Trigonal Li2PBiO6 from first principles

This crystal was derived from Li2NbBiO6 (R3; itself made from LiNbO3 by substitution) by replacing Nb by P.

The geometry is from PBEsol (420 eV cutoff) under symmetry constraints. Single-point runs followed with the hybrid B3LYP. Values from the machine-learned potential MACE-MPA-0 and r2SCAN+rVV10 follow a separate relaxation.

Computing times, on virtual CPUs of a shared Intel Xeon (Granite Rapids) server
Method | k-points | One run
PBEsol | 6×6×6 | 39 s on 1 CPU
r2SCAN+rVV10 | 6×6×6 | 32 s on 1 CPU
B3LYP | 3×3×3 | 40 s on 1 CPU
MACE-MPA-0 | n/a | under 1 s on 1 CPU
One run is the wall time to compute the 10-atom cell from scratch, at fixed geometry with those k-points, plus any analysis of its bands, orbitals and charges, which differs between methods.

Spin-orbit coupling is left out of the properties listed below, though the crystal holds Bi. The formation energy's elemental references include orthorhombic P.

The crystal is trigonal (R3). Its primitive cell in POSCAR format:
Li2PBiO6
1.0
2.5322 1.462 4.6247
-2.5322 1.462 4.6247
0 -2.924 4.6247
Li O P Bi
2 6 1 1
Direct
0.6272 0.6272 0.6272
0.3634 0.3634 0.3634
0.061 0.3869 0.8295
0.8295 0.061 0.3869
0.3869 0.8295 0.061
0.9641 0.5034 0.2566
0.2566 0.9641 0.5034
0.5034 0.2566 0.9641
0.1594 0.1594 0.1594
0.8484 0.8484 0.8484

Bi has 6 O at 2.09 to 2.13 Å; P has 6 O at 1.69 to 1.78 Å.

At 0 K, MACE-MPA-0 finds no imaginary vibration in a supercell of 80 atoms.

Property | Method and value
Band gap (eV) | PBEsol gives 1.55, B3LYP gives 3.27, r2SCAN+rVV10 gives 1.97
Formation energy (eV/atom) | PBEsol gives −1.678
Volume per atom (Å³) | PBEsol gives 10.27, MACE-MPA-0 gives 10.78, r2SCAN+rVV10 gives 9.98
Bulk modulus (GPa) | MACE-MPA-0 gives 61
Harmonic-mean electron mass (m_e) | PBEsol gives 0.539, r2SCAN+rVV10 gives 0.562

In PBEsol the gap is indirect; the valence edge is mainly O p.